Relaxed structures: BaPdS2

Biaxial strain was applied to BaPdS2 in the (001) plane. Positive strain is tensile. The atoms and the rest of the lattice relaxed, so that the only stress is the imposed one.

BaPdS2 (Cmcm), relaxed in HSE06 (VASP):
{"group": "Cmcm", "cell": {"a": 6.823, "b": 10.634, "c": 5.7}, "sites": [["Ba", "4c", 0, 0.3491, 0.75], ["Pd", "4a", 0, 0, 0], ["S", "8g", 0.2338, 0.0934, 0.75]]}

BaPdS2 (Cmcm), relaxed in PBEsol (VASP):
{"group": "Cmcm", "cell": {"a": 6.691, "b": 10.584, "c": 5.58}, "sites": [["Ba", "4c", 0, 0.3492, 0.25], ["Pd", "4a", 0, 0, 0], ["S", "8g", 0.2383, 0.0956, 0.25]]}

BaPdS2 (Cmcm), relaxed in optB88-vdW (SIESTA):
{"group": "Cmcm", "cell": {"a": 6.83, "b": 10.718, "c": 5.682}, "sites": [["Ba", "4c", 0, 0.3493, 0.75], ["Pd", "4a", 0, 0, 0], ["S", "8g", 0.2406, 0.098, 0.75]]}

BaPdS2 (Cmcm), -1% biaxial strain in the (001) plane, relaxed in HSE06 (VASP):
{"group": "Cmcm", "cell": {"a": 6.755, "b": 10.527, "c": 5.734}, "sites": [["Ba", "4c", 0, 0.3489, 0.25], ["Pd", "4a", 0, 0, 0], ["S", "8g", 0.2352, 0.0935, 0.25]]}

BaPdS2 (Cmcm), -1% biaxial strain in the (001) plane, relaxed in PBEsol (VASP):
{"group": "Cmcm", "cell": {"a": 6.624, "b": 10.479, "c": 5.613}, "sites": [["Ba", "4c", 0, 0.3491, 0.25], ["Pd", "4a", 0, 0, 0], ["S", "8g", 0.2398, 0.0958, 0.25]]}

BaPdS2 (Cmcm), -1% biaxial strain in the (001) plane, relaxed in r2SCAN (VASP):
{"group": "Cmcm", "cell": {"a": 6.756, "b": 10.6, "c": 5.689}, "sites": [["Ba", "4c", 0, 0.349, 0.25], ["Pd", "4a", 0, 0, 0], ["S", "8g", 0.2372, 0.0951, 0.25]]}

BaPdS2 (Cmcm), -1% biaxial strain in the (001) plane, relaxed in optB88-vdW (SIESTA):
{"group": "Cmcm", "cell": {"a": 6.761, "b": 10.611, "c": 5.718}, "sites": [["Ba", "4c", 0, 0.3492, 0.25], ["Pd", "4a", 0, 0, 0], ["S", "8g", 0.242, 0.0981, 0.25]]}

BaPdS2 (Cmcm), -2% biaxial strain in the (001) plane, relaxed in HSE06 (VASP):
{"group": "Cmcm", "cell": {"a": 6.687, "b": 10.421, "c": 5.77}, "sites": [["Ba", "4c", 0, 0.3488, 0.25], ["Pd", "4a", 0, 0, 0], ["S", "8g", 0.2366, 0.0936, 0.25]]}

BaPdS2 (Cmcm), -2% biaxial strain in the (001) plane, relaxed in PBEsol (VASP):
{"group": "Cmcm", "cell": {"a": 6.557, "b": 10.373, "c": 5.647}, "sites": [["Ba", "4c", 0, 0.349, 0.25], ["Pd", "4a", 0, 0, 0], ["S", "8g", 0.2413, 0.0961, 0.25]]}

BaPdS2 (Cmcm), -2% biaxial strain in the (001) plane, relaxed in r2SCAN (VASP):
{"group": "Cmcm", "cell": {"a": 6.688, "b": 10.493, "c": 5.724}, "sites": [["Ba", "4c", 0, 0.3489, 0.25], ["Pd", "4a", 0, 0, 0], ["S", "8g", 0.2386, 0.0952, 0.25]]}

BaPdS2 (Cmcm), -2% biaxial strain in the (001) plane, relaxed in optB88-vdW (SIESTA):
{"group": "Cmcm", "cell": {"a": 6.693, "b": 10.504, "c": 5.755}, "sites": [["Ba", "4c", 0, 0.3492, 0.25], ["Pd", "4a", 0, 0, 0], ["S", "8g", 0.2434, 0.0983, 0.25]]}

BaPdS2 (Cmcm), -3% biaxial strain in the (001) plane, relaxed in HSE06 (VASP):
{"group": "Cmcm", "cell": {"a": 6.618, "b": 10.314, "c": 5.806}, "sites": [["Ba", "4c", 0, 0.3486, 0.25], ["Pd", "4a", 0, 0, 0], ["S", "8g", 0.238, 0.0938, 0.25]]}

BaPdS2 (Cmcm), -3% biaxial strain in the (001) plane, relaxed in PBEsol (VASP):
{"group": "Cmcm", "cell": {"a": 6.49, "b": 10.267, "c": 5.682}, "sites": [["Ba", "4c", 0, 0.3489, 0.25], ["Pd", "4a", 0, 0, 0], ["S", "8g", 0.2427, 0.0965, 0.25]]}

BaPdS2 (Cmcm), -3% biaxial strain in the (001) plane, relaxed in r2SCAN (VASP):
{"group": "Cmcm", "cell": {"a": 6.62, "b": 10.386, "c": 5.761}, "sites": [["Ba", "4c", 0, 0.3488, 0.75], ["Pd", "4a", 0, 0, 0], ["S", "8g", 0.24, 0.0954, 0.75]]}

BaPdS2 (Cmcm), -3% biaxial strain in the (001) plane, relaxed in optB88-vdW (SIESTA):
{"group": "Cmcm", "cell": {"a": 6.625, "b": 10.397, "c": 5.793}, "sites": [["Ba", "4c", 0, 0.3491, 0.75], ["Pd", "4a", 0, 0, 0], ["S", "8g", 0.2448, 0.0985, 0.75]]}

BaPdS2 (Cmcm), -3% biaxial strain in the (001) plane, other dimensions held, relaxed in HSE06 (VASP):
{"group": "Cmcm", "cell": {"a": 6.618, "b": 10.314, "c": 5.7}, "sites": [["Ba", "4c", 0, 0.3496, 0.25], ["Pd", "4a", 0, 0, 0], ["S", "8g", 0.2388, 0.0959, 0.25]]}

BaPdS2 (Cmcm), -3% biaxial strain in the (001) plane, other dimensions held, relaxed in PBEsol (VASP):
{"group": "Cmcm", "cell": {"a": 6.49, "b": 10.267, "c": 5.58}, "sites": [["Ba", "4c", 0, 0.3497, 0.25], ["Pd", "4a", 0, 0, 0], ["S", "8g", 0.2435, 0.0983, 0.25]]}

BaPdS2 (Cmcm), -3% biaxial strain in the (001) plane, other dimensions held, relaxed in r2SCAN (VASP):
{"group": "Cmcm", "cell": {"a": 6.62, "b": 10.386, "c": 5.653}, "sites": [["Ba", "4c", 0, 0.3497, 0.75], ["Pd", "4a", 0, 0, 0], ["S", "8g", 0.2408, 0.0974, 0.75]]}

BaPdS2 (Cmcm), -3% biaxial strain in the (001) plane, other dimensions held, relaxed in optB88-vdW (SIESTA):
{"group": "Cmcm", "cell": {"a": 6.625, "b": 10.397, "c": 5.682}, "sites": [["Ba", "4c", 0, 0.3499, 0.75], ["Pd", "4a", 0, 0, 0], ["S", "8g", 0.2455, 0.1004, 0.75]]}
